Relaxed structures: Ga2SiTe

In Ga2SiTe, a fraction x of the Te atoms was replaced by Se. Every composition used one cell of 8 atoms with 2 of these sites, and the atoms and the lattice relaxed.

Ga2SiTe (I-42d), relaxed in HSE06 (VASP):
{"group": "I-42d", "cell": {"a": 5.916, "c": 11.849}, "sites": [["Ga", "8d", 0.2005, 0.75, 0.125], ["Si", "4a", 0, 0, 0], ["Te", "4b", 0, 0, 0.5]]}

Ga2SiTe (I-42d), relaxed in PBEsol (GPAW):
{"group": "I-42d", "cell": {"a": 5.905, "c": 11.846}, "sites": [["Ga", "8d", 0.2032, 0.75, 0.125], ["Si", "4a", 0, 0, 0], ["Te", "4b", 0, 0, 0.5]]}

Ga2SiTe (I-42d), relaxed in MS-PBEl (VASP):
{"group": "I-42d", "cell": {"a": 5.908, "c": 11.94}, "sites": [["Ga", "8d", 0.1998, 0.75, 0.125], ["Si", "4a", 0, 0, 0], ["Te", "4b", 0, 0, 0.5]]}

Ga4Si2TeSe (I-4), relaxed in PBEsol (GPAW):
{"group": "I-4", "cell": {"a": 5.802, "c": 11.671}, "sites": [["Ga", "8g", 0.215, 0.7608, 0.1289], ["Se", "2d", 0, 0.5, 0.75], ["Si", "2a", 0, 0, 0], ["Si", "2c", 0, 0.5, 0.25], ["Te", "2b", 0, 0, 0.5]]}

Ga4Si2TeSe (I-4), relaxed in r2SCAN (VASP):
{"group": "I-4", "cell": {"a": 5.795, "c": 11.643}, "sites": [["Ga", "8g", 0.2116, 0.7606, 0.1288], ["Se", "2d", 0, 0.5, 0.75], ["Si", "2a", 0, 0, 0], ["Si", "2c", 0, 0.5, 0.25], ["Te", "2b", 0, 0, 0.5]]}

Ga4Si2TeSe (I-4), relaxed in MS-PBEl (VASP):
{"group": "I-4", "cell": {"a": 5.816, "c": 11.706}, "sites": [["Ga", "8g", 0.2122, 0.7617, 0.1284], ["Se", "2d", 0, 0.5, 0.75], ["Si", "2a", 0, 0, 0], ["Si", "2c", 0, 0.5, 0.25], ["Te", "2b", 0, 0, 0.5]]}

Ga2SiSe (I-42d), relaxed in MS-PBEl (VASP):
{"group": "I-42d", "cell": {"a": 5.728, "c": 11.523}, "sites": [["Ga", "8d", 0.2215, 0.75, 0.125], ["Se", "4b", 0, 0, 0.5], ["Si", "4a", 0, 0, 0]]}
